MoPtNiAl3 (Amm2)

MoPtNiAl3 was built from CoPtNiAl3 (Amm2; itself made from NiAl by substitution) by replacing Co by Mo.

Method
The geometry is from r2SCAN (VASP, 500 eV cutoff) under symmetry constraints. Single-point runs followed with LDA (Quantum ESPRESSO). Values from PBEsol (VASP) and the machine-learned potential PET-OMat-S follow a separate relaxation.

Computing times, on virtual CPUs of a shared Intel Xeon server
Method | k-points | One run
r2SCAN (VASP) | 13×10×10 | not given
r2SCAN (GPAW) | 13×10×10 | 7.5 min on 8 CPUs
PBEsol (VASP) | 13×10×10 | not given
LDA (Quantum ESPRESSO) | 13×10×10 | not given
SCAN (VASP) | 13×10×10 | not given
PET-OMat-S | n/a | under 1 s on 1 CPU
One run is the wall time to compute the 6-atom cell from scratch, at fixed geometry with those k-points, plus any analysis of its bands, orbitals and charges, which differs between methods.

The properties listed below are for a state with no moment on Ni. The density of states is a broadened average over interpolated bands, and can be 20% or more from the value at the Fermi level itself.

Structure
The crystal is orthorhombic (Amm2). Its primitive cell in POSCAR format:
MoPtNiAl3
1.0
3.4652 0 0
0 1.9599 6.1011
0 -1.9599 6.1011
Al Mo Ni Pt
3 1 1 1
Direct
0.5 0.5 0.5
0.5 0.8278 0.8278
0.5 0.1673 0.1673
0 0.3303 0.3303
0 0.6624 0.6624
0 0.0121 0.0121

Properties
Property | r2SCAN | PBEsol | PET-OMat-S | LDA
Formation energy (eV/atom) | −0.600 | −0.563 | −0.574 | n/a
Volume per atom (Å³) | 13.81 | 13.72 | 14.04 | n/a
Bulk modulus (GPa) | n/a | n/a | 167 | n/a
Density of states at E_F (states/eV per atom) | 0.53 | 0.69 | n/a | 0.65

It has no band gap in r2SCAN, and the states at the Fermi level are mainly Mo d and Ni d. The force field EAM has no result, as it relaxes the parent to another structure.

Stability
At 0 K, PET-OMat-S finds no imaginary vibration in a supercell of 12 atoms.